Relaxed structures: In2PAs

One point defect at a time was put into In2PAs: P vacancy; In interstitial. The perfect cell has 28 atoms. Its lattice was held, and the atoms relaxed.

A neutral In interstitial in In2PAs (R3m), 28-atom cell, relaxed in PBE (VASP):
{"group": "R3", "cell": {"a": 11.361, "c": 21.052}, "sites": [["As", "3a", 0, 0, 0.1432], ["As", "9b", 0.0473, 0.2372, 0.8098], ["As", "9b", 0.1421, 0.7187, 0.1428], ["In", "3a", 0, 0, 0.2694], ["In", "3a", 0, 0, 0.7503], ["In", "3a", 0, 0, 0.8915], ["In", "9b", 0.0515, 0.2375, 0.4354], ["In", "9b", 0.0549, 0.2677, 0.9419], ["In", "9b", 0.1337, 0.7056, 0.2682], ["In", "9b", 0.1457, 0.7164, 0.7643], ["P", "3a", 0, 0, 0.6311], ["P", "9b", 0.0673, 0.2372, 0.3138], ["P", "9b", 0.1484, 0.7152, 0.6425]]}
